Relaxed structures: ZnRhSi2

In ZnRhSi2, every Zn atom was replaced by Li, Cd or Hg. Each began in the structure of ZnRhSi2, and the atoms and the lattice relaxed within its symmetry.

ZnRhSi2 (P4/nmm), unstable to distortion according to a learned potential, relaxed in r2SCAN+SOC:
{"group": "P4/nmm", "origin": 2, "cell": {"a": 3.561, "c": 9.159}, "sites": [["Rh", "2c", 0.25, 0.25, 0.6735], ["Si", "2b", 0.25, 0.75, 0.5], ["Si", "2c", 0.25, 0.25, 0.9464], ["Zn", "2c", 0.25, 0.25, 0.2199]]}

LiRhSi2 (P4/nmm), unstable to distortion according to a learned potential, relaxed in PBEsol:
{"group": "P4/nmm", "origin": 2, "cell": {"a": 3.528, "c": 9.183}, "sites": [["Li", "2c", 0.25, 0.25, 0.2174], ["Rh", "2c", 0.25, 0.25, 0.67], ["Si", "2b", 0.25, 0.75, 0.5], ["Si", "2c", 0.25, 0.25, 0.9397]]}

LiRhSi2 (P4/nmm), unstable to distortion according to a learned potential, relaxed in r2SCAN+SOC:
{"group": "P4/nmm", "origin": 2, "cell": {"a": 3.551, "c": 9.197}, "sites": [["Li", "2c", 0.25, 0.25, 0.2178], ["Rh", "2c", 0.25, 0.25, 0.6687], ["Si", "2b", 0.25, 0.75, 0.5], ["Si", "2c", 0.25, 0.25, 0.9401]]}

LiRhSi2 (P4/nmm), unstable to distortion according to a learned potential, relaxed in HSE06:
{"group": "P4/nmm", "origin": 2, "cell": {"a": 3.524, "c": 9.219}, "sites": [["Li", "2c", 0.25, 0.25, 0.2167], ["Rh", "2c", 0.25, 0.25, 0.6682], ["Si", "2b", 0.25, 0.75, 0.5], ["Si", "2c", 0.25, 0.25, 0.9386]]}

CdRhSi2 (P4/nmm), unstable to distortion according to a learned potential, relaxed in PBEsol:
{"group": "P4/nmm", "origin": 2, "cell": {"a": 3.664, "c": 9.379}, "sites": [["Cd", "2c", 0.25, 0.25, 0.2232], ["Rh", "2c", 0.25, 0.25, 0.6651], ["Si", "2b", 0.25, 0.75, 0.5], ["Si", "2c", 0.25, 0.25, 0.941]]}

CdRhSi2 (P4/nmm), unstable to distortion according to a learned potential, relaxed in r2SCAN+SOC:
{"group": "P4/nmm", "origin": 2, "cell": {"a": 3.684, "c": 9.45}, "sites": [["Cd", "2c", 0.25, 0.25, 0.2229], ["Rh", "2c", 0.25, 0.25, 0.6631], ["Si", "2b", 0.25, 0.75, 0.5], ["Si", "2c", 0.25, 0.25, 0.9413]]}

CdRhSi2 (P4/nmm), unstable to distortion according to a learned potential, relaxed in HSE06:
{"group": "P4/nmm", "origin": 2, "cell": {"a": 3.665, "c": 9.471}, "sites": [["Cd", "2c", 0.25, 0.25, 0.2236], ["Rh", "2c", 0.25, 0.25, 0.6625], ["Si", "2b", 0.25, 0.75, 0.5], ["Si", "2c", 0.25, 0.25, 0.9414]]}

HgRhSi2 (P4/nmm), unstable to distortion according to a learned potential, relaxed in PBEsol:
{"group": "P4/nmm", "origin": 2, "cell": {"a": 3.668, "c": 9.517}, "sites": [["Hg", "2c", 0.25, 0.25, 0.2236], ["Rh", "2c", 0.25, 0.25, 0.6613], ["Si", "2b", 0.25, 0.75, 0.5], ["Si", "2c", 0.25, 0.25, 0.9444]]}

HgRhSi2 (P4/nmm), unstable to distortion according to a learned potential, relaxed in r2SCAN+SOC:
{"group": "P4/nmm", "origin": 2, "cell": {"a": 3.676, "c": 9.664}, "sites": [["Hg", "2c", 0.25, 0.25, 0.2224], ["Rh", "2c", 0.25, 0.25, 0.658], ["Si", "2b", 0.25, 0.75, 0.5], ["Si", "2c", 0.25, 0.25, 0.948]]}

HgRhSi2 (P4/nmm), unstable to distortion according to a learned potential, relaxed in HSE06:
{"group": "P4/nmm", "origin": 2, "cell": {"a": 3.666, "c": 9.638}, "sites": [["Hg", "2c", 0.25, 0.25, 0.2235], ["Rh", "2c", 0.25, 0.25, 0.6575], ["Si", "2b", 0.25, 0.75, 0.5], ["Si", "2c", 0.25, 0.25, 0.9453]]}

CdRhSi2 (P4/nmm), held on the lattice of ZnRhSi2, relaxed in r2SCAN:
{"group": "P4/nmm", "origin": 2, "cell": {"a": 3.56, "c": 9.163}, "sites": [["Cd", "2c", 0.25, 0.25, 0.2211], ["Rh", "2c", 0.25, 0.25, 0.6689], ["Si", "2b", 0.25, 0.75, 0.5], ["Si", "2c", 0.25, 0.25, 0.9425]]}

CdRhSi2 (P4/nmm), held on the lattice of ZnRhSi2, relaxed in PBEsol:
{"group": "P4/nmm", "origin": 2, "cell": {"a": 3.543, "c": 9.134}, "sites": [["Cd", "2c", 0.25, 0.25, 0.2212], ["Rh", "2c", 0.25, 0.25, 0.6701], ["Si", "2b", 0.25, 0.75, 0.5], ["Si", "2c", 0.25, 0.25, 0.9425]]}

CdRhSi2 (P4/nmm), held on the lattice of ZnRhSi2, relaxed in r2SCAN+SOC:
{"group": "P4/nmm", "origin": 2, "cell": {"a": 3.561, "c": 9.159}, "sites": [["Cd", "2c", 0.25, 0.25, 0.2211], ["Rh", "2c", 0.25, 0.25, 0.669], ["Si", "2b", 0.25, 0.75, 0.5], ["Si", "2c", 0.25, 0.25, 0.9426]]}

CdRhSi2 (P4/nmm), held on the lattice of ZnRhSi2, relaxed in HSE06:
{"group": "P4/nmm", "origin": 2, "cell": {"a": 3.554, "c": 9.183}, "sites": [["Cd", "2c", 0.25, 0.25, 0.2216], ["Rh", "2c", 0.25, 0.25, 0.6678], ["Si", "2b", 0.25, 0.75, 0.5], ["Si", "2c", 0.25, 0.25, 0.9423]]}
